Relaxed structures: AlP

In AlP, a fraction x of the P atoms was replaced by As. Every composition used one cell of 8 atoms with 4 of these sites, and the atoms and the lattice relaxed.

AlP (F-43m), relaxed in LDA (GPAW):
{"group": "F-43m", "cell": {"a": 5.437}, "sites": [["Al", "4a", 0, 0, 0], ["P", "4c", 0.25, 0.25, 0.25]]}

Al4AsP3 (P-43m), relaxed in LDA (GPAW):
{"group": "P-43m", "cell": {"a": 5.485}, "sites": [["Al", "4e", 0.2458, 0.2458, 0.2458], ["As", "1b", 0.5, 0.5, 0.5], ["P", "3d", 0, 0, 0.5]]}

Al4As3P (P-43m), relaxed in LDA (GPAW):
{"group": "P-43m", "cell": {"a": 5.585}, "sites": [["Al", "4e", 0.2457, 0.2457, 0.7543], ["As", "3c", 0, 0.5, 0.5], ["P", "1a", 0, 0, 0]]}

AlAs (F-43m), relaxed in LDA (GPAW):
{"group": "F-43m", "cell": {"a": 5.636}, "sites": [["Al", "4a", 0, 0, 0], ["As", "4c", 0.25, 0.25, 0.25]]}
